Relaxed structures: CuCPS

The P and S atoms of CuCPS were arranged in different patterns on the sites that they share. All patterns used one cell of 16 atoms with 8 of these sites, and the atoms and the lattice relaxed.

CuCPS (R3m), R3m order with 40% unlike pairs, relaxed in r2SCAN (VASP):
{"group": "R3m", "cell": {"a": 3.866, "c": 18.166}, "sites": [["C", "3a", 0, 0, 0.8022], ["Cu", "3a", 0, 0, 0.0076], ["P", "3a", 0, 0, 0.8873], ["S", "3a", 0, 0, 0.7106]]}

CuCPS (R3m), R3m order with 40% unlike pairs, relaxed in PBEsol (GPAW):
{"group": "R3m", "cell": {"a": 3.831, "c": 18.145}, "sites": [["C", "3a", 0, 0, 0.1982], ["Cu", "3a", 0, 0, 0.9916], ["P", "3a", 0, 0, 0.1122], ["S", "3a", 0, 0, 0.2903]]}

CuCPS (Pm), relaxed in r2SCAN (VASP):
{"group": "Pm", "cell": {"a": 6.522, "b": 3.936, "c": 6.596, "beta": 118.38}, "sites": [["C", "1a", 0.5925, 0, 0.1956], ["C", "1b", 0.1166, 0.5, 0.6908], ["Cu", "1a", 0.974, 0, 0.9524], ["Cu", "1b", 0.4829, 0.5, 0.439], ["P", "1a", 0.3611, 0, 0.2332], ["P", "1b", 0.3648, 0.5, 0.7084], ["S", "1a", 0.8459, 0, 0.2218], ["S", "1b", 0.893, 0.5, 0.7434]]}

CuCPS (Pm), relaxed in PBEsol (GPAW):
{"group": "Pm", "cell": {"a": 6.238, "b": 3.923, "c": 6.412, "beta": 117.18}, "sites": [["C", "1a", 0.5907, 0, 0.4194], ["C", "1b", 0.5621, 0.5, 0.8924], ["Cu", "1a", 0.9836, 0, 0.0281], ["Cu", "1b", 0.9598, 0.5, 0.5083], ["P", "1a", 0.8717, 0, 0.6366], ["P", "1b", 0.3579, 0.5, 0.6265], ["S", "1a", 0.3838, 0, 0.1539], ["S", "1b", 0.8441, 0.5, 0.104]]}

CuCPS (R3m), R3m order with 55% unlike pairs, unstable to distortion according to a learned potential, relaxed in r2SCAN (VASP):
{"group": "R3m", "cell": {"a": 7.86, "c": 17.993}, "sites": [["C", "3a", 0, 0, 0.7978], ["C", "9b", 0.0001, 0.5001, 0.7991], ["Cu", "3a", 0, 0, 0.0078], ["Cu", "9b", 0.0083, 0.5042, 0.0202], ["P", "3a", 0, 0, 0.8839], ["P", "9b", 0.0051, 0.5025, 0.7074], ["S", "3a", 0, 0, 0.705], ["S", "9b", 0.173, 0.3459, 0.2188]]}

CuCPS (R3m), R3m order with 55% unlike pairs, unstable to distortion according to a learned potential, relaxed in PBEsol (GPAW):
{"group": "R3m", "cell": {"a": 7.827, "c": 17.772}, "sites": [["C", "3a", 0, 0, 0.2994], ["C", "9b", 0.0132, 0.5066, 0.2995], ["Cu", "3a", 0, 0, 0.5122], ["Cu", "9b", 0.1679, 0.3357, 0.8499], ["P", "3a", 0, 0, 0.3875], ["P", "9b", 0.169, 0.338, 0.5394], ["S", "3a", 0, 0, 0.2049], ["S", "9b", 0.0457, 0.5228, 0.3868]]}

CuCPS (Cm), relaxed in PBEsol (GPAW):
{"group": "Cm", "cell": {"a": 12.94, "b": 8.046, "c": 6.316, "beta": 118.74}, "sites": [["C", "2a", 0.1829, 0, 0.2819], ["C", "2a", 0.1922, 0.5, 0.3318], ["C", "4b", 0.446, 0.2309, 0.7957], ["Cu", "2a", 0.1297, 0.5, 0.7788], ["Cu", "2a", 0.4899, 0.5, 0.509], ["Cu", "4b", 0.2568, 0.2542, 0.0308], ["P", "2a", 0.0786, 0.5, 0.3717], ["P", "2a", 0.2923, 0.5, 0.2273], ["P", "4b", 0.0576, 0.2306, 0.7468], ["S", "2a", 0.0514, 0, 0.2264], ["S", "2a", 0.2956, 0, 0.2395], ["S", "4b", 0.3179, 0.1928, 0.7589]]}
